Relaxed structures: SrZn2Al5

Films of SrZn2Al5 with (010) faces were cut to different thicknesses. Each has the bulk's composition, and bare surfaces. Indices refer to the conventional cell of the ordered crystal (Immm). The in-plane lattice was held at the bulk's, and all atoms relaxed.

SrZn2Al5 (Immm), relaxed in PBEsol:
{"group": "Immm", "cell": {"a": 4.161, "b": 7.303, "c": 9.929}, "sites": [["Al", "2d", 0, 0.5, 0], ["Al", "8l", 0, 0.184, 0.3574], ["Sr", "2a", 0, 0, 0], ["Zn", "4j", 0, 0.5, 0.2538]]}

The (010) surface of SrZn2Al5 (Immm), 7.3 Å film, relaxed in r2SCAN:
16
Lattice="9.9937 0 0 0 4.1885 0 0 0 19.3394" pbc="T T F"
Al 1.338 2.094 6.649
Al 8.655 2.094 6.649
Sr 4.997 2.094 7.554
Zn 2.47 0 7.668
Zn 7.523 0 7.668
Al 0 0 8.214
Al 1.431 2.094 9.387
Al 8.562 2.094 9.387
Al 3.566 0 9.952
Al 6.428 0 9.952
Al 4.997 2.094 11.125
Zn 2.527 2.094 11.672
Zn 7.467 2.094 11.672
Sr 0 0 11.785
Al 3.658 0 12.691
Al 6.335 0 12.691

The (010) surface of SrZn2Al5 (Immm), 7.3 Å film, relaxed in PBEsol:
16
Lattice="9.9294 0 0 0 4.1614 0 0 0 19.3394" pbc="T T F"
Al 1.34 2.081 6.631
Al 8.59 2.081 6.631
Zn 2.481 0 7.641
Zn 7.449 0 7.641
Sr 4.965 2.081 7.587
Al 0 0 8.226
Al 1.432 2.081 9.391
Al 8.498 2.081 9.391
Al 3.533 0 9.949
Al 6.397 0 9.949
Al 4.965 2.081 11.114
Zn 2.484 2.081 11.698
Zn 7.445 2.081 11.698
Sr 0 0 11.752
Al 3.625 0 12.709
Al 6.304 0 12.709

The (010) surface of SrZn2Al5 (Immm), 11.0 Å film, relaxed in r2SCAN:
24
Lattice="9.9937 0 0 0 4.1885 0 0 0 22.9909" pbc="T T F"
Al 1.386 2.094 6.499
Al 8.608 2.094 6.499
Zn 2.488 0 7.693
Zn 7.505 0 7.693
Sr 4.997 2.094 7.738
Al 0 0 8.022
Al 1.447 2.094 9.215
Al 8.547 2.094 9.215
Al 3.527 0 10.093
Al 6.467 0 10.093
Sr 0 0 11.495
Zn 2.514 2.094 11.495
Al 4.997 2.094 11.495
Zn 7.48 2.094 11.495
Al 3.527 0 12.898
Al 6.467 0 12.898
Al 1.447 2.094 13.776
Al 8.547 2.094 13.776
Al 0 0 14.969
Zn 2.488 0 15.298
Zn 7.505 0 15.298
Sr 4.997 2.094 15.253
Al 1.386 2.094 16.492
Al 8.608 2.094 16.492

The (010) surface of SrZn2Al5 (Immm), 11.0 Å film, relaxed in PBEsol:
24
Lattice="9.9294 0 0 0 4.1614 0 0 0 22.9909" pbc="T T F"
Al 1.387 2.081 6.472
Al 8.543 2.081 6.472
Zn 2.495 0 7.66
Zn 7.434 0 7.66
Sr 4.965 2.081 7.803
Al 0 0 8.027
Al 1.442 2.081 9.212
Al 8.487 2.081 9.212
Al 3.484 0 10.085
Al 6.446 0 10.085
Sr 0 0 11.495
Zn 2.483 2.081 11.495
Al 4.965 2.081 11.495
Zn 7.446 2.081 11.495
Al 3.484 0 12.906
Al 6.446 0 12.906
Al 1.442 2.081 13.778
Al 8.487 2.081 13.778
Al 0 0 14.964
Sr 4.965 2.081 15.188
Zn 2.495 0 15.331
Zn 7.434 0 15.331
Al 1.387 2.081 16.519
Al 8.543 2.081 16.519

The (010) surface of SrZn2Al5 (Immm), 14.6 Å film, relaxed in r2SCAN:
32
Lattice="9.9937 0 0 0 4.1885 0 0 0 26.6423" pbc="T T F"
Al 1.359 2.094 6.548
Al 8.635 2.094 6.548
Zn 2.492 0 7.669
Zn 7.502 0 7.669
Sr 4.997 2.094 7.687
Al 0 0 8.06
Al 1.423 2.094 9.262
Al 8.571 2.094 9.262
Al 3.54 0 10.041
Al 6.453 0 10.041
Al 4.997 2.094 11.335
Zn 2.49 2.094 11.535
Zn 7.504 2.094 11.535
Sr 0 0 11.607
Al 3.572 0 12.772
Al 6.422 0 12.772
Al 1.425 2.094 13.871
Al 8.569 2.094 13.871
Sr 4.997 2.094 15.036
Zn 2.507 0 15.107
Zn 7.487 0 15.107
Al 0 0 15.308
Al 1.457 2.094 16.602
Al 8.537 2.094 16.602
Al 3.574 0 17.38
Al 6.419 0 17.38
Al 4.997 2.094 18.582
Sr 0 0 18.955
Zn 2.505 2.094 18.974
Zn 7.489 2.094 18.974
Al 3.638 0 20.094
Al 6.356 0 20.094

The (010) surface of SrZn2Al5 (Immm), 14.6 Å film, relaxed in PBEsol:
32
Lattice="9.9294 0 0 0 4.1614 0 0 0 26.6423" pbc="T T F"
Al 1.364 2.081 6.513
Al 8.565 2.081 6.513
Zn 2.498 0 7.638
Zn 7.432 0 7.638
Sr 4.965 2.081 7.744
Al 0 0 8.054
Al 1.43 2.081 9.248
Al 8.5 2.081 9.248
Al 3.496 0 10.033
Al 6.433 0 10.033
Al 4.965 2.081 11.339
Zn 2.46 2.081 11.53
Zn 7.47 2.081 11.53
Sr 0 0 11.594
Al 3.537 0 12.783
Al 6.393 0 12.783
Al 1.428 2.081 13.859
Al 8.502 2.081 13.859
Sr 4.965 2.081 15.048
Zn 2.505 0 15.113
Zn 7.424 0 15.113
Al 0 0 15.303
Al 1.469 2.081 16.61
Al 8.461 2.081 16.61
Al 3.535 0 17.394
Al 6.394 0 17.394
Al 4.965 2.081 18.589
Sr 0 0 18.898
Zn 2.467 2.081 19.005
Zn 7.462 2.081 19.005
Al 3.6 0 20.129
Al 6.329 0 20.129

The (010) surface of SrZn2Al5 (Immm), 18.3 Å film, relaxed in r2SCAN:
40
Lattice="9.9937 0 0 0 4.1885 0 0 0 30.2937" pbc="T T F"
Al 1.376 2.094 6.528
Al 8.617 2.094 6.528
Zn 2.491 0 7.675
Zn 7.503 0 7.675
Sr 4.997 2.094 7.687
Al 0 0 8.05
Al 1.42 2.094 9.248
Al 8.574 2.094 9.248
Al 3.528 0 10.057
Al 6.466 0 10.057
Al 4.997 2.094 11.375
Zn 2.498 2.094 11.511
Zn 7.496 2.094 11.511
Sr 0 0 11.571
Al 3.587 0 12.799
Al 6.407 0 12.799
Al 1.441 2.094 13.82
Al 8.553 2.094 13.82
Al 0 0 15.147
Zn 2.544 0 15.147
Zn 7.45 0 15.147
Sr 4.997 2.094 15.147
Al 1.441 2.094 16.474
Al 8.553 2.094 16.474
Al 3.587 0 17.495
Al 6.407 0 17.495
Sr 0 0 18.722
Zn 2.498 2.094 18.783
Zn 7.496 2.094 18.783
Al 4.997 2.094 18.919
Al 3.528 0 20.237
Al 6.466 0 20.237
Al 1.42 2.094 21.045
Al 8.574 2.094 21.045
Al 0 0 22.244
Zn 2.491 0 22.618
Zn 7.503 0 22.618
Sr 4.997 2.094 22.606
Al 1.376 2.094 23.766
Al 8.617 2.094 23.766

The (010) surface of SrZn2Al5 (Immm), 18.3 Å film, relaxed in PBEsol:
40
Lattice="9.9294 0 0 0 4.1614 0 0 0 30.2937" pbc="T T F"
Al 1.378 2.081 6.508
Al 8.552 2.081 6.508
Zn 2.493 0 7.65
Zn 7.436 0 7.65
Sr 4.965 2.081 7.756
Al 0 0 8.063
Al 1.425 2.081 9.243
Al 8.505 2.081 9.243
Al 3.482 0 10.05
Al 6.447 0 10.05
Al 4.965 2.081 11.374
Zn 2.469 2.081 11.51
Zn 7.461 2.081 11.51
Sr 0 0 11.57
Al 3.553 0 12.807
Al 6.377 0 12.807
Al 1.438 2.081 13.814
Al 8.491 2.081 13.814
Al 0 0 15.147
Zn 2.538 0 15.147
Zn 7.391 0 15.147
Sr 4.965 2.081 15.147
Al 1.438 2.081 16.48
Al 8.491 2.081 16.48
Al 3.553 0 17.487
Al 6.377 0 17.487
Sr 0 0 18.723
Zn 2.469 2.081 18.784
Zn 7.461 2.081 18.784
Al 4.965 2.081 18.92
Al 3.482 0 20.244
Al 6.447 0 20.244
Al 1.425 2.081 21.05
Al 8.505 2.081 21.05
Al 0 0 22.231
Sr 4.965 2.081 22.537
Zn 2.493 0 22.643
Zn 7.436 0 22.643
Al 1.378 2.081 23.785
Al 8.552 2.081 23.785
